Relaxed structures: LiBSe2

Biaxial strain was applied to LiBSe2 in the (0001) plane. Positive strain is tensile. Indices refer to the conventional cell of the ordered crystal (P3m1). The atoms and the rest of the lattice relaxed, so that the only stress is the imposed one.

LiBSe2 (P3m1), -1.5% biaxial strain in the (0001) plane, relaxed in LDA (VASP):
{"group": "P3m1", "cell": {"a": 3.453, "c": 6.5}, "sites": [["B", "1c", "2/3", "1/3", 0.0331], ["Li", "1a", 0, 0, 0.5035], ["Se", "1a", 0, 0, 0.8946], ["Se", "1c", "2/3", "1/3", 0.3239]]}

LiBSe2 (P3m1), +1.5% biaxial strain in the (0001) plane, relaxed in LDA (VASP):
{"group": "P3m1", "cell": {"a": 3.558, "c": 6.423}, "sites": [["B", "1c", "2/3", "1/3", 0.033], ["Li", "1a", 0, 0, 0.4991], ["Se", "1a", 0, 0, 0.8948], ["Se", "1c", "2/3", "1/3", 0.328]]}

LiBSe2 (P3m1), +3% biaxial strain in the (0001) plane, relaxed in LDA (VASP):
{"group": "P3m1", "cell": {"a": 3.61, "c": 6.382}, "sites": [["B", "1c", "2/3", "1/3", 0.0331], ["Li", "1a", 0, 0, 0.4968], ["Se", "1a", 0, 0, 0.8949], ["Se", "1c", "2/3", "1/3", 0.3303]]}

LiBSe2 (P3m1), +3% biaxial strain in the (0001) plane, other dimensions held, relaxed in LDA (VASP):
{"group": "P3m1", "cell": {"a": 3.61, "c": 6.462}, "sites": [["B", "1c", "2/3", "1/3", 0.0341], ["Li", "1a", 0, 0, 0.4965], ["Se", "1a", 0, 0, 0.8965], ["Se", "1c", "2/3", "1/3", 0.3279]]}
